Relaxed structures: Rb5CuSb2

In Rb5CuSb2, one Rb atom in 20 (next to 8 Rb and 6 Sb) was replaced by K, Ba or Eu. All runs used one cell of 32 atoms, in which the atoms and the lattice relaxed.

Rb5CuSb2 (R-3m), relaxed in PBEsol (our DFT code):
{"group": "R-3m", "cell": {"a": 6.127, "c": 28.554}, "sites": [["Cu", "3b", 0, 0, 0.5], ["Rb", "3a", 0, 0, 0], ["Rb", "6c", 0, 0, 0.1378], ["Rb", "6c", 0, 0, 0.2834], ["Sb", "6c", 0, 0, 0.4133]]}

Rb5CuSb2 (R-3m), relaxed in SG4 (VASP):
{"group": "R-3m", "cell": {"a": 6.158, "c": 28.628}, "sites": [["Cu", "3b", 0, 0, 0.5], ["Rb", "3a", 0, 0, 0], ["Rb", "6c", 0, 0, 0.138], ["Rb", "6c", 0, 0, 0.2831], ["Sb", "6c", 0, 0, 0.4133]]}

Rb5CuSb2 (R-3m), relaxed in LC-ωPBE (our DFT code):
{"group": "R-3m", "cell": {"a": 6.154, "c": 28.696}, "sites": [["Cu", "3b", 0, 0, 0.5], ["Rb", "3a", 0, 0, 0], ["Rb", "6c", 0, 0, 0.1382], ["Rb", "6c", 0, 0, 0.2836], ["Sb", "6c", 0, 0, 0.414]]}

Rb5CuSb2 (R-3m), relaxed in BLYP (SIESTA):
{"group": "R-3m", "cell": {"a": 6.316, "c": 29.755}, "sites": [["Cu", "3b", 0, 0, 0.5], ["Rb", "3a", 0, 0, 0], ["Rb", "6c", 0, 0, 0.1364], ["Rb", "6c", 0, 0, 0.2834], ["Sb", "6c", 0, 0, 0.4133]]}

K substituting for Rb (next to 8 Rb and 6 Sb) in Rb5CuSb2 (R-3m), 1 in 20, relaxed in PBEsol (our DFT code):
{"group": "R-3m", "cell": {"a": 12.242, "c": 28.522}, "sites": [["Cu", "3b", 0, 0, 0.5], ["Cu", "9d", 0, 0.5, 0.5], ["K", "3a", 0, 0, 0], ["Rb", "6c", 0, 0, 0.1371], ["Rb", "6c", 0, 0, 0.2831], ["Rb", "9e", 0, 0.5, 0], ["Rb", "18h", 0.0001, 0.5001, 0.1379], ["Rb", "18h", 0.0006, 0.5003, 0.7164], ["Sb", "6c", 0, 0, 0.4132], ["Sb", "18h", 0.0006, 0.5003, 0.5869]]}

K substituting for Rb (next to 8 Rb and 6 Sb) in Rb5CuSb2 (R-3m), 1 in 20, relaxed in r2SCAN (our DFT code):
{"group": "R-3m", "cell": {"a": 12.387, "c": 28.814}, "sites": [["Cu", "3b", 0, 0, 0.5], ["Cu", "9d", 0, 0.5, 0.5], ["K", "3a", 0, 0, 0], ["Rb", "6c", 0, 0, 0.1383], ["Rb", "6c", 0, 0, 0.2836], ["Rb", "9e", 0, 0.5, 0], ["Rb", "18h", 0.0001, 0.5001, 0.1391], ["Rb", "18h", 0.0005, 0.5003, 0.716], ["Sb", "6c", 0, 0, 0.4137], ["Sb", "18h", 0.0007, 0.5004, 0.5863]]}

K substituting for Rb (next to 8 Rb and 6 Sb) in Rb5CuSb2 (R-3m), 1 in 20, relaxed in LC-ωPBE (our DFT code):
{"group": "R-3m", "cell": {"a": 12.299, "c": 28.654}, "sites": [["Cu", "3b", 0, 0, 0.5], ["Cu", "9d", 0, 0.5, 0.5], ["K", "3a", 0, 0, 0], ["Rb", "6c", 0, 0, 0.1376], ["Rb", "6c", 0, 0, 0.2834], ["Rb", "9e", 0, 0.5, 0], ["Rb", "18h", 0.0001, 0.5001, 0.1383], ["Rb", "18h", 0.0004, 0.5002, 0.7161], ["Sb", "6c", 0, 0, 0.4139], ["Sb", "18h", 0.0006, 0.5003, 0.5862]]}

K substituting for Rb (next to 8 Rb and 6 Sb) in Rb5CuSb2 (R-3m), 1 in 20, relaxed in HSE06 (our DFT code):
{"group": "R-3m", "cell": {"a": 12.44, "c": 29.079}, "sites": [["Cu", "3b", 0, 0, 0.5], ["Cu", "9d", 0, 0.5, 0.5], ["K", "3a", 0, 0, 0], ["Rb", "6c", 0, 0, 0.1359], ["Rb", "6c", 0, 0, 0.2832], ["Rb", "9e", 0, 0.5, 0], ["Rb", "18h", 0.0002, 0.5001, 0.1367], ["Rb", "18h", 0.0007, 0.5003, 0.7163], ["Sb", "6c", 0, 0, 0.4136], ["Sb", "18h", 0.0006, 0.5003, 0.5865]]}

Ba substituting for Rb (next to 8 Rb and 6 Sb) in Rb5CuSb2 (R-3m), 1 in 20, relaxed in PBEsol (our DFT code):
32
Lattice="0.0452 -7.0287 -9.4661 -6.0644 3.5535 -9.4661 6.2872 3.6299 -9.5824" pbc="T T T"
Rb 0.244 0.154 -24.667
Cu 3.298 -1.675 -23.61
Sb -2.868 -1.643 -21.475
Sb 3.365 -1.812 -21.122
Sb 0.103 3.839 -21.122
Rb 0.241 0.152 -20.508
Rb 0.313 -3.257 -18.809
Rb -2.674 1.918 -18.809
Rb -3.045 -1.745 -17.721
Rb 3.275 -1.449 -17.403
Rb 0.371 3.579 -17.403
Sb 0.089 0.064 -16.771
Rb 3.306 1.921 -15.168
Rb 0.133 -3.395 -14.938
Rb -2.885 1.831 -14.938
Cu 0.101 0.071 -14.296
Cu 6.252 0.159 -14.144
Rb -3.057 -1.752 -13.558
Rb 3.17 -1.686 -13.362
Rb 0.114 3.607 -13.362
Sb -0.188 -0.096 -11.843
Rb 2.783 1.619 -11.227
Rb 0.179 -3.547 -10.772
Rb -2.993 1.947 -10.772
Ba 5.606 3.249 -9.775
Rb -2.927 -1.677 -9.636
Rb 0.127 0.086 -8.121
Sb 3.298 1.917 -7.511
Sb 0.132 -3.436 -7.041
Sb -2.92 1.851 -7.041
Cu 3.211 1.866 -5.023
Rb 0.055 0.044 -4.055

Ba substituting for Rb (next to 8 Rb and 6 Sb) in Rb5CuSb2 (R-3m), 1 in 20, relaxed in SG4 (VASP):
32
Lattice="0.042 -7.0642 -9.4948 -6.0968 3.5685 -9.4948 6.3156 3.6463 -9.6077" pbc="T T T"
Rb 0.237 0.149 -24.746
Cu 3.306 -1.689 -23.673
Sb -2.885 -1.653 -21.548
Sb 3.379 -1.83 -21.179
Sb 0.094 3.861 -21.179
Rb 0.24 0.151 -20.577
Rb 0.313 -3.272 -18.864
Rb -2.688 1.926 -18.864
Rb -3.069 -1.759 -17.768
Rb 3.284 -1.458 -17.441
Rb 0.368 3.592 -17.441
Sb 0.083 0.06 -16.818
Rb 3.322 1.931 -15.21
Rb 0.125 -3.413 -14.976
Rb -2.904 1.834 -14.976
Cu 0.1 0.07 -14.337
Cu 6.276 0.158 -14.178
Rb -3.076 -1.763 -13.602
Rb 3.184 -1.699 -13.403
Rb 0.11 3.626 -13.403
Sb -0.198 -0.102 -11.88
Rb 2.785 1.621 -11.274
Rb 0.179 -3.57 -10.806
Rb -3.013 1.959 -10.806
Ba 5.618 3.256 -9.809
Rb -2.941 -1.686 -9.66
Rb 0.128 0.087 -8.139
Sb 3.315 1.926 -7.538
Sb 0.129 -3.452 -7.054
Sb -2.936 1.856 -7.054
Cu 3.228 1.876 -5.045
Rb 0.058 0.046 -4.07

Ba substituting for Rb (next to 8 Rb and 6 Sb) in Rb5CuSb2 (R-3m), 1 in 20, relaxed in r2SCAN (our DFT code):
32
Lattice="0.0621 -7.0993 -9.5682 -6.1171 3.6034 -9.5682 6.4083 3.6999 -9.7212" pbc="T T T"
Rb 0.325 0.2 -24.96
Cu 3.415 -1.654 -23.896
Sb -2.844 -1.629 -21.74
Sb 3.449 -1.797 -21.395
Sb 0.158 3.904 -21.395
Rb 0.296 0.184 -20.742
Rb 0.359 -3.261 -19.009
Rb -2.655 1.96 -19.009
Rb -3.039 -1.742 -17.931
Rb 3.374 -1.42 -17.62
Rb 0.446 3.651 -17.62
Sb 0.149 0.099 -16.947
Rb 3.415 1.984 -15.352
Rb 0.187 -3.401 -15.072
Rb -2.863 1.881 -15.072
Cu 0.155 0.102 -14.46
Cu 6.381 0.2 -14.328
Rb -3.079 -1.765 -13.758
Rb 3.254 -1.679 -13.549
Rb 0.162 3.676 -13.549
Sb -0.18 -0.091 -12.001
Rb 2.823 1.642 -11.389
Rb 0.205 -3.586 -10.881
Rb -3.014 1.99 -10.881
Ba 5.673 3.288 -9.942
Rb -2.943 -1.687 -9.774
Rb 0.153 0.101 -8.227
Sb 3.369 1.957 -7.598
Sb 0.162 -3.452 -7.095
Sb -2.919 1.885 -7.095
Cu 3.288 1.911 -5.096
Rb 0.078 0.058 -4.137

Ba substituting for Rb (next to 8 Rb and 6 Sb) in Rb5CuSb2 (R-3m), 1 in 20, relaxed in BLYP (SIESTA):
32
Lattice="-0.0959 -7.3992 -10.2352 -6.4559 3.6166 -10.2352 6.1872 3.5722 -10.0827" pbc="T T T"
Rb -0.281 -0.149 -26.64
Cu 2.943 -2.104 -25.067
Cu -0.362 3.62 -25.067
Sb -3.49 -2.002 -23.187
Sb 2.846 -2.193 -22.474
Sb -0.487 3.581 -22.474
Rb -0.431 -0.236 -21.929
Rb 2.704 1.574 -20.886
Rb 0.183 -3.6 -19.922
Rb -3.037 1.977 -19.922
Rb -3.637 -2.087 -19.127
Rb 3.209 -1.676 -18.519
Rb 0.142 3.636 -18.519
Sb -0.115 -0.053 -17.989
Rb 3.067 1.784 -16.412
Rb -0.104 -3.634 -15.996
Rb -3.211 1.747 -15.996
Cu -0.185 -0.094 -15.401
Rb -3.453 -1.98 -14.767
Rb 3.042 -2.039 -14.176
Rb -0.256 3.673 -14.176
Sb -0.62 -0.345 -12.86
Rb 2.424 1.413 -12.49
Rb -0.017 -3.86 -11.564
Rb -3.363 1.935 -11.564
Ba 5.131 2.975 -10.532
Rb -0.119 -0.056 -8.774
Sb 3.204 1.863 -7.88
Sb 0.161 -3.523 -7.313
Sb -2.982 1.92 -7.313
Cu 3.188 1.854 -5.288
Rb 0.01 0.019 -4.425

Eu substituting for Rb (next to 8 Rb and 6 Sb) in Rb5CuSb2 (R-3m), 1 in 20, spin-polarized, relaxed in PBEsol (our DFT code):
32
Lattice="-0.1526 -7.1713 -9.6794 -6.2868 3.4535 -9.6794 6.0444 3.4897 -9.508" pbc="T T T"
Rb -0.316 -0.181 -25.34
Cu 2.829 -2.027 -23.704
Cu -0.342 3.466 -23.704
Sb -3.322 -1.916 -21.995
Sb 2.813 -2.216 -21.232
Sb -0.514 3.546 -21.232
Rb -0.316 -0.181 -20.873
Rb 0.014 -3.412 -18.793
Rb -2.949 1.72 -18.793
Rb -3.579 -2.065 -18.222
Rb 3.132 -1.683 -17.534
Rb 0.107 3.556 -17.534
Sb -0.115 -0.065 -17.048
Rb 3.02 1.745 -15.362
Rb -0.093 -3.557 -14.996
Rb -3.128 1.7 -14.996
Cu -0.178 -0.101 -14.574
Rb -3.401 -1.962 -14.137
Rb 2.948 -1.869 -13.437
Rb -0.146 3.489 -13.437
Sb -0.678 -0.39 -12.166
Rb 2.246 1.298 -11.442
Rb -0.039 -3.862 -10.821
Rb -3.366 1.899 -10.821
Rb -3.381 -1.951 -10.172
Eu 4.879 2.818 -9.998
Rb -0.136 -0.077 -8.35
Sb 3.058 1.767 -7.577
Sb 0.178 -3.415 -6.965
Sb -2.87 1.863 -6.965
Cu 3.163 1.827 -5.101
Rb 0.016 0.011 -4.138

Eu substituting for Rb (next to 8 Rb and 6 Sb) in Rb5CuSb2 (R-3m), 1 in 20, spin-polarized, relaxed in r2SCAN (our DFT code):
32
Lattice="-0.1805 -7.2665 -9.8041 -6.3833 3.4769 -9.8041 6.1055 3.525 -9.6058" pbc="T T T"
Rb -0.366 -0.21 -25.642
Cu 2.819 -2.064 -23.982
Cu -0.38 3.476 -23.982
Sb -3.403 -1.963 -22.304
Sb 2.779 -2.247 -21.502
Sb -0.558 3.533 -21.502
Rb -0.384 -0.22 -21.105
Rb 2.617 1.512 -19.976
Rb -0.037 -3.464 -18.956
Rb -3.02 1.702 -18.956
Rb -3.735 -2.155 -18.506
Rb 3.161 -1.723 -17.749
Rb 0.087 3.602 -17.749
Sb -0.126 -0.071 -17.214
Rb 3.034 1.753 -15.521
Rb -0.107 -3.614 -15.122
Rb -3.185 1.716 -15.122
Cu -0.198 -0.113 -14.733
Rb -3.45 -1.99 -14.396
Rb 2.961 -1.884 -13.606
Rb -0.153 3.508 -13.606
Sb -0.702 -0.404 -12.315
Rb 2.251 1.301 -11.528
Rb -0.072 -3.933 -10.945
Rb -3.443 1.906 -10.945
Eu 4.916 2.84 -10.127
Rb -0.168 -0.096 -8.481
Sb 3.054 1.765 -7.65
Sb 0.174 -3.436 -7.029
Sb -2.89 1.871 -7.029
Cu 3.205 1.852 -5.169
Rb 0.005 0.004 -4.266

Eu substituting for Rb (next to 8 Rb and 6 Sb) in Rb5CuSb2 (R-3m), 1 in 20, spin-polarized, relaxed in LC-ωPBE (our DFT code):
32
Lattice="-0.1992 -7.2327 -9.7705 -6.3632 3.4439 -9.7705 6.0302 3.4815 -9.54" pbc="T T T"
Rb -0.419 -0.241 -25.607
Cu 2.752 -2.096 -23.856
Cu -0.44 3.434 -23.856
Sb -3.4 -1.961 -22.225
Sb 2.658 -2.273 -21.397
Sb -0.641 3.441 -21.397
Rb -0.431 -0.247 -21.004
Rb 2.535 1.465 -19.826
Rb -0.076 -3.449 -18.886
Rb -3.026 1.66 -18.886
Rb -3.757 -2.168 -18.425
Rb 3.127 -1.746 -17.672
Rb 0.05 3.583 -17.672
Sb -0.118 -0.066 -17.117
Rb 2.992 1.729 -15.435
Rb -0.147 -3.603 -15.105
Rb -3.195 1.676 -15.105
Cu -0.256 -0.147 -14.658
Rb -3.484 -2.01 -14.287
Rb 2.899 -1.893 -13.539
Rb -0.192 3.459 -13.539
Sb -0.747 -0.43 -12.255
Rb 2.167 1.253 -11.451
Rb -0.098 -3.955 -10.918
Rb -3.475 1.895 -10.918
Eu 4.801 2.774 -10.067
Rb -0.194 -0.111 -8.442
Sb 2.972 1.717 -7.59
Sb 0.173 -3.402 -6.981
Sb -2.861 1.853 -6.981
Cu 3.153 1.822 -5.136
Rb 0.031 0.02 -4.222

Eu substituting for Rb (next to 8 Rb and 6 Sb) in Rb5CuSb2 (R-3m), 1 in 20, spin-polarized, relaxed in HSE06 (our DFT code):
32
Lattice="-0.1692 -7.3003 -9.9163 -6.4069 3.5036 -9.9163 6.1515 3.5516 -9.7312" pbc="T T T"
Rb -0.326 -0.187 -26.007
Cu 2.868 -2.067 -24.251
Cu -0.357 3.52 -24.251
Sb -3.425 -1.976 -22.557
Sb 2.798 -2.258 -21.744
Sb -0.558 3.555 -21.744
Rb -0.391 -0.224 -21.361
Rb 2.642 1.527 -20.266
Rb 0.06 -3.459 -19.195
Rb -2.967 1.783 -19.195
Rb -3.681 -2.124 -18.678
Rb 3.209 -1.681 -17.958
Rb 0.148 3.622 -17.958
Sb -0.093 -0.052 -17.425
Rb 3.091 1.786 -15.785
Rb -0.096 -3.622 -15.382
Rb -3.186 1.73 -15.382
Cu -0.204 -0.116 -14.918
Rb -3.466 -2 -14.518
Rb 2.989 -1.928 -13.722
Rb -0.177 3.555 -13.722
Sb -0.708 -0.407 -12.472
Rb 2.253 1.302 -11.743
Rb -0.061 -3.939 -11.107
Rb -3.444 1.919 -11.107
Eu 4.925 2.845 -10.238
Rb -0.15 -0.085 -8.541
Sb 3.114 1.799 -7.73
Sb 0.194 -3.462 -7.086
Sb -2.903 1.902 -7.086
Cu 3.207 1.853 -5.221
Rb 0.007 0.006 -4.215
